Relaxed structures: GaAl4PSb4

In GaAl4PSb4, every Ga atom was replaced by B or In. Each began in the structure of GaAl4PSb4, and the atoms and the lattice relaxed within its symmetry.

GaAl4PSb4 (R3m), relaxed in MS-PBEl (VASP):
{"group": "R3m", "cell": {"a": 4.285, "c": 52.664}, "sites": [["Al", "3a", 0, 0, 0.0018], ["Al", "3a", 0, 0, 0.1981], ["Al", "3a", 0, 0, 0.4044], ["Al", "3a", 0, 0, 0.7955], ["Ga", "3a", 0, 0, 0.5997], ["P", "3a", 0, 0, 0.7501], ["Sb", "3a", 0, 0, 0.1471], ["Sb", "3a", 0, 0, 0.3533], ["Sb", "3a", 0, 0, 0.5493], ["Sb", "3a", 0, 0, 0.9507]]}

GaAl4PSb4 (R3m), relaxed in HISS (our DFT code):
{"group": "R3m", "cell": {"a": 4.241, "c": 52.046}, "sites": [["Al", "3a", 0, 0, 0.0018], ["Al", "3a", 0, 0, 0.1981], ["Al", "3a", 0, 0, 0.4042], ["Al", "3a", 0, 0, 0.7955], ["Ga", "3a", 0, 0, 0.5999], ["P", "3a", 0, 0, 0.75], ["Sb", "3a", 0, 0, 0.1471], ["Sb", "3a", 0, 0, 0.3532], ["Sb", "3a", 0, 0, 0.5493], ["Sb", "3a", 0, 0, 0.9508]]}

GaAl4PSb4 (R3m), relaxed in HSE06 (our DFT code):
{"group": "R3m", "cell": {"a": 4.26, "c": 52.247}, "sites": [["Al", "3a", 0, 0, 0.002], ["Al", "3a", 0, 0, 0.198], ["Al", "3a", 0, 0, 0.4043], ["Al", "3a", 0, 0, 0.7954], ["Ga", "3a", 0, 0, 0.5999], ["P", "3a", 0, 0, 0.75], ["Sb", "3a", 0, 0, 0.147], ["Sb", "3a", 0, 0, 0.3533], ["Sb", "3a", 0, 0, 0.5492], ["Sb", "3a", 0, 0, 0.951]]}

GaAl4PSb4 (R3m), relaxed in LDA (CP2K):
{"group": "R3m", "cell": {"a": 4.215, "c": 51.649}, "sites": [["Al", "3a", 0, 0, 0.0019], ["Al", "3a", 0, 0, 0.1981], ["Al", "3a", 0, 0, 0.4042], ["Al", "3a", 0, 0, 0.7956], ["Ga", "3a", 0, 0, 0.5999], ["P", "3a", 0, 0, 0.7499], ["Sb", "3a", 0, 0, 0.1471], ["Sb", "3a", 0, 0, 0.3532], ["Sb", "3a", 0, 0, 0.5493], ["Sb", "3a", 0, 0, 0.9509]]}

BAl4PSb4 (R3m), relaxed in r2SCAN+SOC (our DFT code):
{"group": "R3m", "cell": {"a": 4.137, "c": 51.282}, "sites": [["Al", "3a", 0, 0, 0.2013], ["Al", "3a", 0, 0, 0.4033], ["Al", "3a", 0, 0, 0.7963], ["Al", "3a", 0, 0, 0.9983], ["B", "3a", 0, 0, 0.5992], ["P", "3a", 0, 0, 0.75], ["Sb", "3a", 0, 0, 0.1496], ["Sb", "3a", 0, 0, 0.3515], ["Sb", "3a", 0, 0, 0.5545], ["Sb", "3a", 0, 0, 0.9461]]}

BAl4PSb4 (R3m), relaxed in MS-PBEl (VASP):
{"group": "R3m", "cell": {"a": 4.157, "c": 51.593}, "sites": [["Al", "3a", 0, 0, 0.0018], ["Al", "3a", 0, 0, 0.2038], ["Al", "3a", 0, 0, 0.5966], ["Al", "3a", 0, 0, 0.7987], ["B", "3a", 0, 0, 0.4008], ["P", "3a", 0, 0, 0.2499], ["Sb", "3a", 0, 0, 0.0541], ["Sb", "3a", 0, 0, 0.4454], ["Sb", "3a", 0, 0, 0.6485], ["Sb", "3a", 0, 0, 0.8504]]}

BAl4PSb4 (R3m), relaxed in HSE06 (our DFT code):
{"group": "R3m", "cell": {"a": 4.124, "c": 51.233}, "sites": [["Al", "3a", 0, 0, 0.2013], ["Al", "3a", 0, 0, 0.4033], ["Al", "3a", 0, 0, 0.7963], ["Al", "3a", 0, 0, 0.9982], ["B", "3a", 0, 0, 0.5991], ["P", "3a", 0, 0, 0.75], ["Sb", "3a", 0, 0, 0.1497], ["Sb", "3a", 0, 0, 0.3515], ["Sb", "3a", 0, 0, 0.5546], ["Sb", "3a", 0, 0, 0.946]]}

InAl4PSb4 (R3m), relaxed in r2SCAN+SOC (our DFT code):
{"group": "R3m", "cell": {"a": 4.32, "c": 53.124}, "sites": [["Al", "3a", 0, 0, 0.0042], ["Al", "3a", 0, 0, 0.1959], ["Al", "3a", 0, 0, 0.4049], ["Al", "3a", 0, 0, 0.7948], ["In", "3a", 0, 0, 0.5993], ["P", "3a", 0, 0, 0.7501], ["Sb", "3a", 0, 0, 0.1457], ["Sb", "3a", 0, 0, 0.3546], ["Sb", "3a", 0, 0, 0.5463], ["Sb", "3a", 0, 0, 0.9542]]}

InAl4PSb4 (R3m), relaxed in MS-PBEl (VASP):
{"group": "R3m", "cell": {"a": 4.342, "c": 53.391}, "sites": [["Al", "3a", 0, 0, 0.2052], ["Al", "3a", 0, 0, 0.5952], ["Al", "3a", 0, 0, 0.8039], ["Al", "3a", 0, 0, 0.996], ["In", "3a", 0, 0, 0.4005], ["P", "3a", 0, 0, 0.2499], ["Sb", "3a", 0, 0, 0.0461], ["Sb", "3a", 0, 0, 0.4534], ["Sb", "3a", 0, 0, 0.6455], ["Sb", "3a", 0, 0, 0.8543]]}

InAl4PSb4 (R3m), relaxed in HISS (our DFT code):
{"group": "R3m", "cell": {"a": 4.297, "c": 52.829}, "sites": [["Al", "3a", 0, 0, 0.004], ["Al", "3a", 0, 0, 0.1961], ["Al", "3a", 0, 0, 0.4047], ["Al", "3a", 0, 0, 0.795], ["In", "3a", 0, 0, 0.5994], ["P", "3a", 0, 0, 0.7502], ["Sb", "3a", 0, 0, 0.1458], ["Sb", "3a", 0, 0, 0.3545], ["Sb", "3a", 0, 0, 0.5465], ["Sb", "3a", 0, 0, 0.954]]}

InAl4PSb4 (R3m), relaxed in HSE06 (our DFT code):
{"group": "R3m", "cell": {"a": 4.315, "c": 53.045}, "sites": [["Al", "3a", 0, 0, 0.2051], ["Al", "3a", 0, 0, 0.5952], ["Al", "3a", 0, 0, 0.8041], ["Al", "3a", 0, 0, 0.9959], ["In", "3a", 0, 0, 0.4007], ["P", "3a", 0, 0, 0.2499], ["Sb", "3a", 0, 0, 0.0459], ["Sb", "3a", 0, 0, 0.4536], ["Sb", "3a", 0, 0, 0.6454], ["Sb", "3a", 0, 0, 0.8543]]}

InAl4PSb4 (R3m), relaxed in LDA (CP2K):
{"group": "R3m", "cell": {"a": 4.27, "c": 52.461}, "sites": [["Al", "3a", 0, 0, 0.2051], ["Al", "3a", 0, 0, 0.595], ["Al", "3a", 0, 0, 0.8041], ["Al", "3a", 0, 0, 0.9958], ["In", "3a", 0, 0, 0.4008], ["P", "3a", 0, 0, 0.25], ["Sb", "3a", 0, 0, 0.0458], ["Sb", "3a", 0, 0, 0.4537], ["Sb", "3a", 0, 0, 0.6454], ["Sb", "3a", 0, 0, 0.8543]]}

InAl4PSb4 (R3m), held on the lattice of GaAl4PSb4, relaxed in r2SCAN+SOC (our DFT code):
{"group": "R3m", "cell": {"a": 4.264, "c": 52.275}, "sites": [["Al", "3a", 0, 0, 0.0043], ["Al", "3a", 0, 0, 0.1959], ["Al", "3a", 0, 0, 0.4051], ["Al", "3a", 0, 0, 0.7948], ["In", "3a", 0, 0, 0.5992], ["P", "3a", 0, 0, 0.7498], ["Sb", "3a", 0, 0, 0.1456], ["Sb", "3a", 0, 0, 0.3547], ["Sb", "3a", 0, 0, 0.5462], ["Sb", "3a", 0, 0, 0.9543]]}

InAl4PSb4 (R3m), held on the lattice of GaAl4PSb4, relaxed in MS-PBEl (VASP):
{"group": "R3m", "cell": {"a": 4.286, "c": 52.661}, "sites": [["Al", "3a", 0, 0, 0.004], ["Al", "3a", 0, 0, 0.196], ["Al", "3a", 0, 0, 0.405], ["Al", "3a", 0, 0, 0.7947], ["In", "3a", 0, 0, 0.5994], ["P", "3a", 0, 0, 0.7499], ["Sb", "3a", 0, 0, 0.1457], ["Sb", "3a", 0, 0, 0.3546], ["Sb", "3a", 0, 0, 0.5466], ["Sb", "3a", 0, 0, 0.954]]}

InAl4PSb4 (R3m), held on the lattice of GaAl4PSb4, relaxed in HSE06 (our DFT code):
{"group": "R3m", "cell": {"a": 4.261, "c": 52.237}, "sites": [["Al", "3a", 0, 0, 0.0043], ["Al", "3a", 0, 0, 0.1959], ["Al", "3a", 0, 0, 0.405], ["Al", "3a", 0, 0, 0.7948], ["In", "3a", 0, 0, 0.5992], ["P", "3a", 0, 0, 0.7498], ["Sb", "3a", 0, 0, 0.1456], ["Sb", "3a", 0, 0, 0.3547], ["Sb", "3a", 0, 0, 0.5463], ["Sb", "3a", 0, 0, 0.9543]]}
